Crystal record: In2Ga2Al2SbN5 (C2)

In2Ga2Al2SbN5 was built from InGaAlN3 (Pmm2; itself made from GaN by substitution) by replacing 16.7% of the N by P in an ordered pattern, then replacing P by Sb.

Method
r2SCAN: meta-GGA DFT (VASP), gave the structure
PBEsol: plane-wave DFT (VASP), relaxed for itself
PET-MAD-S 1.6: machine-learned potential, relaxed for itself

Computing times, on virtual CPUs of a shared AMD EPYC server
Method | k-points | One run
r2SCAN (VASP) | 6×6×6 | 31 min on 16 CPUs
PBEsol (VASP) | 6×6×6 | 6.3 min on 16 CPUs
HSE06 (VASP) | 3×3×3 | 2.1 h on 16 CPUs
PET-MAD-S 1.6 | n/a | under 1 s on 1 CPU
One run is the wall time to compute the 24-atom cell from scratch, at fixed geometry with those k-points, plus any analysis of its bands, orbitals and charges, which differs between methods. Semilocal runs correct the energies, forces and stresses of HSE06 (VASP) for a coarse k-mesh, and a single run's time leaves them out.

Properties
Property | r2SCAN | PBEsol | PET-MAD-S 1.6
Formation energy (eV/atom) | −0.375 | −0.299 | −0.360
Volume per atom (Å³) | 14.64 | 14.56 | 14.65
Bulk modulus (GPa) | n/a | n/a | 131

It has no band gap in r2SCAN. It has none in HSE06 either.

Stability
At 0 K, PET-MAD-S 1.6 finds no imaginary vibration at the zone centre.

Structure
data_In2Ga2Al2SbN5
_symmetry_space_group_name_H-M 'C2'
_symmetry_Int_Tables_number 5
_cell_length_a 6.91
_cell_length_b 29.235
_cell_length_c 4.898
_cell_angle_alpha 90
_cell_angle_beta 134.75
_cell_angle_gamma 90
loop_
_atom_site_label
_atom_site_fract_x
_atom_site_fract_y
_atom_site_fract_z
N1 0 0.2815 0
N2 0 0.7845 0
Sb1 0 0.8686 0.5
N3 0 0.363 0.5
N4 0 0.4685 0
N5 0 0.971 0
N6 0 0.0323 0.5
N7 0 0.5299 0.5
Sb2 0 0.6323 0
N8 0 0.1408 0
N9 0 0.2146 0.5
N10 0 0.7124 0.5
Al1 0.2504 0.0006 0.514
Al2 0.2078 0.181 0.4201
Ga1 0.2665 0.2484 0.0149
Ga2 0.2105 0.3194 0.4933
In1 0.2838 0.9244 0.0739
In2 0.2153 0.0767 0.0057